Relaxed structures: Ga2S3

In Ga2S3, one Ga atom in 16 (site 1 of 2) was replaced by Al or Hg. All runs used one cell of 40 atoms, in which the atoms and the lattice relaxed.

Al substituting for Ga (site 1 of 2) in Ga2S3 (Cc), 1 in 16, relaxed in r2SCAN:
40
Lattice="-3.663 6.4595 6.0316 -3.665 -6.4603 6.0313 11.2565 0.0018 0.035" pbc="T T T"
S 5.574 -0.564 0.66
S 9.284 -0.56 0.729
S 1.78 -0.574 0.814
Ga 5.621 -0.629 2.973
Ga 9.421 -0.424 3.044
Ga -0.009 2.599 2.957
Ga 3.795 2.801 3.032
S -1.891 -2.665 3.658
S 3.74 0.563 3.674
S 7.452 0.567 3.744
S -1.888 3.792 3.661
S 1.824 3.79 3.729
S 1.822 -2.689 3.754
S 5.581 -2.651 3.844
S -0.053 0.577 3.828
S 5.577 3.805 3.853
Ga 3.786 -5.825 5.99
Al 1.953 -2.794 6.048
Ga -1.846 -2.598 5.971
Ga 3.79 0.631 5.987
Ga 1.962 3.657 6.046
Ga -1.838 3.863 5.976
Ga 7.589 -6.03 6.062
Ga 7.59 0.433 6.061
S -3.721 -3.793 6.674
S 0.004 -3.767 6.744
S 1.924 -0.582 6.695
S -3.717 2.669 6.678
S -0.008 2.67 6.749
S 3.723 -3.801 6.843
S -1.885 -0.576 6.842
S 5.623 -0.56 6.759
S 3.746 2.651 6.86
Ga 1.957 -0.634 9.01
Ga -3.678 2.598 8.991
Ga 5.757 -0.43 9.076
Ga 0.134 2.801 9.066
S 0.081 0.561 9.707
S 3.789 0.561 9.776
S -3.72 0.576 9.86

Al substituting for Ga (site 1 of 2) in Ga2S3 (Cc), 1 in 16, relaxed in PBEsol:
40
Lattice="-3.6255 6.3945 5.9899 -3.6267 -6.3957 5.9905 11.1265 0.0011 0.0264" pbc="T T T"
S 5.461 -0.536 0.644
S 9.179 -0.615 0.7
S 1.799 -0.55 0.82
Ga -0.01 2.579 2.94
Ga 5.556 -0.616 2.953
Ga 9.314 -0.424 3.014
Ga 3.752 2.77 3.008
S -1.92 -2.661 3.626
S 3.646 0.534 3.637
S -1.917 3.731 3.629
S 1.8 -2.603 3.712
S 7.365 0.62 3.696
S 1.802 3.811 3.685
S 5.554 -2.641 3.827
S -0.015 0.555 3.816
S 5.552 3.748 3.83
Ga 3.74 -5.775 5.95
Ga -1.827 -2.577 5.934
Ga 3.745 0.619 5.946
Ga -1.82 3.82 5.939
Ga 7.5 -5.966 6.012
Al 1.932 -2.767 6.01
Ga -3.624 0.431 5.986
Ga 1.938 3.622 6.002
S -3.73 -3.732 6.621
S 1.849 -0.551 6.637
S -3.727 2.665 6.626
S -0.003 -3.792 6.681
S 5.556 -0.614 6.69
S -0.012 2.584 6.686
S 3.719 -3.75 6.812
S -1.827 -0.553 6.809
S 3.739 2.642 6.82
Ga 1.929 -0.622 8.948
Ga -3.64 2.577 8.935
Ga 5.688 -0.43 9.006
Ga 0.129 2.769 9.002
S 0.024 0.531 9.629
S 3.739 0.614 9.686
S -3.644 0.552 9.807

Hg substituting for Ga (site 1 of 2) in Ga2S3 (Cc), 1 in 16, spin-polarized, relaxed in r2SCAN:
40
Lattice="-3.6677 6.4894 6.0733 -3.6471 -6.4151 6.0061 11.3301 -0.0176 0.0921" pbc="T T T"
S 9.406 -0.66 0.785
S 1.825 -0.558 0.763
S 5.631 -0.507 0.773
Ga -1.819 -0.472 3.015
Ga -0.009 2.606 2.995
Ga 5.625 -0.638 3.101
Ga 3.775 2.805 3.051
S 1.826 -2.614 3.528
S -1.86 -2.688 3.682
S -1.886 3.802 3.697
S 5.654 3.764 3.749
S 7.52 0.499 3.794
S -0.052 0.567 3.835
S 3.79 0.587 3.821
S 1.827 3.809 3.792
S 5.536 -2.736 3.894
Ga -3.639 -5.975 6.021
Ga -1.814 -2.604 6.009
Ga -1.837 3.885 6.014
Ga 3.938 -5.852 6.061
Hg 2.013 -2.748 6.07
Ga 7.671 0.439 6.124
Ga 3.832 0.77 6.142
Ga 1.983 3.745 6.106
S -3.74 -3.744 6.686
S -3.73 2.691 6.654
S -0.117 -3.896 6.804
S 4.151 -3.749 6.769
S -1.876 -0.554 6.839
S 5.667 -0.472 6.847
S 1.92 -0.275 6.803
S 0.031 2.701 6.752
S 3.845 2.86 6.89
Ga -3.642 2.636 8.979
Ga 2.023 -0.545 9.052
Ga -5.486 -0.37 9.076
Ga 0.06 2.778 9.069
S 0.112 0.562 9.828
S -3.675 0.612 9.855
S 3.872 0.605 9.871

Hg substituting for Ga (site 1 of 2) in Ga2S3 (Cc), 1 in 16, spin-polarized, relaxed in PBEsol:
40
Lattice="-3.6123 6.4175 6.011 -3.5944 -6.3659 5.9664 11.1611 -0.0155 0.0904" pbc="T T T"
S 5.491 -0.488 0.737
S 9.265 -0.709 0.756
S 1.848 -0.511 0.761
Ga -1.796 -0.481 2.984
Ga -0.015 2.58 2.975
Ga 3.725 2.756 3.009
Ga 5.551 -0.641 3.053
S 1.808 -2.528 3.491
S -1.888 -2.694 3.656
S 7.411 0.555 3.748
S -1.915 3.735 3.671
S 1.8 3.822 3.725
S 5.534 -2.723 3.837
S 0.003 0.524 3.796
S 3.685 0.545 3.767
S 5.596 3.714 3.755
Ga -3.595 -5.911 5.982
Ga 3.868 -5.781 6.043
Hg 2.038 -2.741 6.006
Ga -1.787 -2.592 5.978
Ga 1.957 3.703 6.044
Ga -1.805 3.838 5.981
Ga 7.553 0.431 6.07
Ga 3.769 0.73 6.083
S -3.75 -3.684 6.633
S -3.726 2.678 6.603
S -0.099 -3.913 6.721
S 1.838 -0.285 6.735
S 0.032 2.598 6.669
S 5.58 -0.553 6.771
S -1.793 -0.524 6.787
S 3.849 2.834 6.798
S 4.062 -3.751 6.88
Ga -3.586 2.602 8.92
Ga 1.977 -0.548 8.986
Ga -5.41 -0.398 8.998
Ga 0.092 2.751 8.992
S 0.061 0.541 9.747
S -3.576 0.559 9.778
S 3.812 0.645 9.767
